Relaxed structures: B2NP

Hydrostatic pressure was applied to B2NP. The atoms and the lattice relaxed at each pressure.

B2NP (Pmn21), relaxed in PBEsol+D3(BJ) (SIESTA):
{"group": "Pmn2_1", "cell": {"a": 2.855, "b": 5.061, "c": 4.701}, "sites": [["B", "2a", 0, 0.0639, 0.5257], ["B", "2a", 0, 0.3587, 0.9737], ["N", "2a", 0, 0.0606, 0.8812], ["P", "2a", 0, 0.4238, 0.3693]]}

B2NP (Pmn21), at 3 GPa, relaxed in r2SCAN (VASP):
{"group": "Pmn2_1", "cell": {"a": 2.867, "b": 5.046, "c": 4.722}, "sites": [["B", "2a", 0, 0.0655, 0.5246], ["B", "2a", 0, 0.3634, 0.9757], ["N", "2a", 0, 0.0636, 0.8813], ["P", "2a", 0, 0.4237, 0.3685]]}

B2NP (Pmn21), at 3 GPa, relaxed in PBEsol (VASP):
{"group": "Pmn2_1", "cell": {"a": 2.85, "b": 5.046, "c": 4.696}, "sites": [["B", "2a", 0, 0.0644, 0.5255], ["B", "2a", 0, 0.3598, 0.9742], ["N", "2a", 0, 0.0613, 0.8813], ["P", "2a", 0, 0.4241, 0.369]]}

B2NP (Pmn21), at 3 GPa, relaxed in PBEsol+D3(BJ) (SIESTA):
{"group": "Pmn2_1", "cell": {"a": 2.842, "b": 5.044, "c": 4.679}, "sites": [["B", "2a", 0, 0.064, 0.5257], ["B", "2a", 0, 0.3578, 0.9736], ["N", "2a", 0, 0.0598, 0.8811], ["P", "2a", 0, 0.4241, 0.3696]]}

B2NP (Pmn21), at 6 GPa, relaxed in r2SCAN (VASP):
{"group": "Pmn2_1", "cell": {"a": 2.854, "b": 5.029, "c": 4.702}, "sites": [["B", "2a", 0, 0.0655, 0.5246], ["B", "2a", 0, 0.3627, 0.9756], ["N", "2a", 0, 0.0628, 0.8811], ["P", "2a", 0, 0.424, 0.3687]]}

B2NP (Pmn21), at 6 GPa, relaxed in PBEsol (VASP):
{"group": "Pmn2_1", "cell": {"a": 2.837, "b": 5.029, "c": 4.675}, "sites": [["B", "2a", 0, 0.0645, 0.5255], ["B", "2a", 0, 0.3591, 0.9742], ["N", "2a", 0, 0.0606, 0.8811], ["P", "2a", 0, 0.4244, 0.3692]]}

B2NP (Pmn21), at 6 GPa, relaxed in PBEsol+D3(BJ) (SIESTA):
{"group": "Pmn2_1", "cell": {"a": 2.829, "b": 5.027, "c": 4.658}, "sites": [["B", "2a", 0, 0.064, 0.5257], ["B", "2a", 0, 0.357, 0.9736], ["N", "2a", 0, 0.059, 0.8809], ["P", "2a", 0, 0.4243, 0.3698]]}

B2NP (Pmn21), at 9 GPa, relaxed in r2SCAN (VASP):
{"group": "Pmn2_1", "cell": {"a": 2.841, "b": 5.013, "c": 4.683}, "sites": [["B", "2a", 0, 0.0656, 0.5246], ["B", "2a", 0, 0.362, 0.9756], ["N", "2a", 0, 0.0621, 0.881], ["P", "2a", 0, 0.4242, 0.3688]]}

B2NP (Pmn21), at 9 GPa, relaxed in PBEsol (VASP):
{"group": "Pmn2_1", "cell": {"a": 2.824, "b": 5.012, "c": 4.656}, "sites": [["B", "2a", 0, 0.0646, 0.5255], ["B", "2a", 0, 0.3583, 0.9742], ["N", "2a", 0, 0.0598, 0.881], ["P", "2a", 0, 0.4245, 0.3694]]}

B2NP (Pmn21), at 9 GPa, relaxed in PBEsol+D3(BJ) (SIESTA):
{"group": "Pmn2_1", "cell": {"a": 2.814, "b": 5.012, "c": 4.639}, "sites": [["B", "2a", 0, 0.0641, 0.5258], ["B", "2a", 0, 0.3561, 0.9736], ["N", "2a", 0, 0.0582, 0.8808], ["P", "2a", 0, 0.4244, 0.3698]]}

B2NP (Pmn21), at 12 GPa, relaxed in r2SCAN (VASP):
{"group": "Pmn2_1", "cell": {"a": 2.829, "b": 4.997, "c": 4.664}, "sites": [["B", "2a", 0, 0.0656, 0.5246], ["B", "2a", 0, 0.3613, 0.9755], ["N", "2a", 0, 0.0614, 0.8809], ["P", "2a", 0, 0.4244, 0.369]]}

B2NP (Pmn21), at 12 GPa, relaxed in PBEsol (VASP):
{"group": "Pmn2_1", "cell": {"a": 2.811, "b": 4.998, "c": 4.637}, "sites": [["B", "2a", 0, 0.0646, 0.5256], ["B", "2a", 0, 0.3574, 0.9742], ["N", "2a", 0, 0.0591, 0.8808], ["P", "2a", 0, 0.4247, 0.3694]]}

B2NP (Pmn21), at 12 GPa, relaxed in PBEsol+D3(BJ) (SIESTA):
{"group": "Pmn2_1", "cell": {"a": 2.802, "b": 4.996, "c": 4.62}, "sites": [["B", "2a", 0, 0.0642, 0.5258], ["B", "2a", 0, 0.3553, 0.9736], ["N", "2a", 0, 0.0574, 0.8807], ["P", "2a", 0, 0.4247, 0.37]]}
